Relaxed structures: BaSrSc2Se6

In BaSrSc2Se6, every Sc atom was replaced by Y, La or Lu. Each began in the structure of BaSrSc2Se6, and the atoms and the lattice relaxed within its symmetry.

BaSrY2Se6 (Cm), relaxed in PBEsol:
{"group": "Cm", "cell": {"a": 14.953, "b": 5.582, "c": 7.789, "beta": 106.79}, "sites": [["Ba", "2a", 0.1239, 0, 0.3478], ["Se", "2a", 0.044, 0.5, 0.1545], ["Se", "2a", 0.1564, 0, 0.942], ["Se", "2a", 0.1594, 0.5, 0.5577], ["Se", "2a", 0.346, 0, 0.4497], ["Se", "2a", 0.347, 0.5, 0.0565], ["Se", "2a", 0.4526, 0, 0.8277], ["Sr", "2a", 0.3686, 0.5, 0.662], ["Y", "2a", 0.1529, 0.5, 0.8982], ["Y", "2a", 0.3491, 0, 0.104]]}

BaSrLa2Se6 (Cm), relaxed in PBEsol:
{"group": "Cm", "cell": {"a": 16.2, "b": 5.635, "c": 8.102, "beta": 108.54}, "sites": [["Ba", "2a", 0.1349, 0, 0.341], ["La", "2a", 0.1452, 0.5, 0.8816], ["La", "2a", 0.3563, 0, 0.121], ["Se", "2a", 0.0449, 0.5, 0.1497], ["Se", "2a", 0.1626, 0.5, 0.5434], ["Se", "2a", 0.1653, 0, 0.9664], ["Se", "2a", 0.3381, 0.5, 0.0313], ["Se", "2a", 0.3426, 0, 0.4654], ["Se", "2a", 0.4511, 0, 0.8348], ["Sr", "2a", 0.359, 0.5, 0.6654]]}

BaSrLu2Se6 (Cm), relaxed in PBEsol:
{"group": "Cm", "cell": {"a": 14.57, "b": 5.53, "c": 7.73, "beta": 106.26}, "sites": [["Ba", "2a", 0.1214, 0, 0.3496], ["Lu", "2a", 0.1541, 0.5, 0.901], ["Lu", "2a", 0.3481, 0, 0.1012], ["Se", "2a", 0.0438, 0.5, 0.1545], ["Se", "2a", 0.1559, 0, 0.9384], ["Se", "2a", 0.1572, 0.5, 0.5628], ["Se", "2a", 0.3474, 0.5, 0.0606], ["Se", "2a", 0.3484, 0, 0.4445], ["Se", "2a", 0.4529, 0, 0.8265], ["Sr", "2a", 0.3707, 0.5, 0.6609]]}

BaSrLu2Se6 (Cm), held on the lattice of BaSrSc2Se6, relaxed in r2SCAN:
{"group": "Cm", "cell": {"a": 14.451, "b": 5.445, "c": 7.817, "beta": 105.03}, "sites": [["Ba", "2a", 0.1188, 0, 0.3512], ["Lu", "2a", 0.1547, 0.5, 0.8973], ["Lu", "2a", 0.3469, 0, 0.1052], ["Se", "2a", 0.042, 0.5, 0.1477], ["Se", "2a", 0.1557, 0, 0.9395], ["Se", "2a", 0.1581, 0.5, 0.5642], ["Se", "2a", 0.3469, 0.5, 0.0598], ["Se", "2a", 0.3505, 0, 0.4454], ["Se", "2a", 0.4537, 0, 0.8304], ["Sr", "2a", 0.3728, 0.5, 0.6594]]}

BaSrLu2Se6 (Cm), held on the lattice of BaSrSc2Se6, relaxed in PBEsol:
{"group": "Cm", "cell": {"a": 13.968, "b": 5.459, "c": 7.638, "beta": 105.82}, "sites": [["Ba", "2a", 0.1133, 0, 0.3522], ["Lu", "2a", 0.1556, 0.5, 0.8986], ["Lu", "2a", 0.3451, 0, 0.1007], ["Se", "2a", 0.0461, 0.5, 0.1562], ["Se", "2a", 0.1476, 0, 0.928], ["Se", "2a", 0.1596, 0.5, 0.5602], ["Se", "2a", 0.3493, 0, 0.4462], ["Se", "2a", 0.3531, 0.5, 0.0689], ["Se", "2a", 0.4503, 0, 0.827], ["Sr", "2a", 0.38, 0.5, 0.662]]}
